Relaxed structures: Hg3STe2

Films of Hg3STe2 with (11-20) faces were cut to different thicknesses. Each has the bulk's composition, and bare surfaces. Indices refer to the conventional cell of the ordered crystal (P3m1). On the cubic axes of the simpler crystal in which S and Te aren't told apart, (11-20) is of the type {110}. The in-plane lattice was held at the bulk's, and all atoms relaxed.

The (11-20) surface of Hg3STe2 (P3m1), 4.5 Å film, relaxed in PBEsol (Quantum ESPRESSO):
12
Lattice="10.9647 0 0 0 7.734 0 0 0 15.2323" pbc="T T F"
Te 4.64 6.683 6.111
Te 8.398 3.954 6.161
S 1.063 1.515 6.584
Hg 7.175 6.245 7.177
Hg 3.435 1.138 7.309
Hg 10.926 3.668 7.263
Hg 3.435 5.005 7.923
Hg 10.926 7.535 7.969
Hg 7.175 2.378 8.056
S 1.063 5.382 8.648
Te 8.398 0.087 9.071
Te 4.64 2.816 9.121

The (11-20) surface of Hg3STe2 (P3m1), 6.7 Å film, relaxed in PBEsol (Quantum ESPRESSO):
18
Lattice="10.9647 0 0 0 7.734 0 0 0 17.4645" pbc="T T F"
Te 8.378 3.83 6.216
Te 4.426 6.396 6.198
S 0.944 1.418 6.597
Hg 7.089 6.184 6.897
Hg 3.368 1.073 6.98
Hg 0.025 3.681 7.12
Te 8.359 0.114 8.732
Hg 0.233 0.165 8.732
Te 4.7 2.77 8.732
Hg 7.574 2.866 8.732
S 1.029 5.367 8.732
Hg 3.657 5.426 8.732
Hg 0.025 3.681 10.344
Hg 3.368 1.073 10.484
Hg 7.089 6.184 10.568
S 0.944 1.418 10.867
Te 8.378 3.83 11.249
Te 4.426 6.396 11.266

The (11-20) surface of Hg3STe2 (P3m1), 8.9 Å film, relaxed in PBEsol (Quantum ESPRESSO):
24
Lattice="10.9647 0 0 0 7.734 0 0 0 19.6968" pbc="T T F"
Te 8.451 3.907 6.133
Te 4.526 6.54 6.06
S 0.97 1.487 6.661
Hg 7.114 6.185 7.017
Hg 3.385 1.061 7.168
Hg 10.925 3.694 7.376
Hg 7.33 2.605 8.3
Hg 3.495 5.207 8.257
Hg 0.131 7.615 8.344
Te 8.343 0.05 8.914
S 1.03 5.319 8.915
Te 4.605 2.734 8.976
Te 4.605 6.601 10.721
S 1.03 1.452 10.782
Te 8.343 3.917 10.783
Hg 3.495 1.34 11.44
Hg 0.131 3.748 11.353
Hg 7.33 6.472 11.397
Hg 10.925 7.561 12.321
Hg 3.385 4.928 12.529
Hg 7.114 2.318 12.68
S 0.97 5.354 13.035
Te 8.451 0.04 13.564
Te 4.526 2.673 13.637
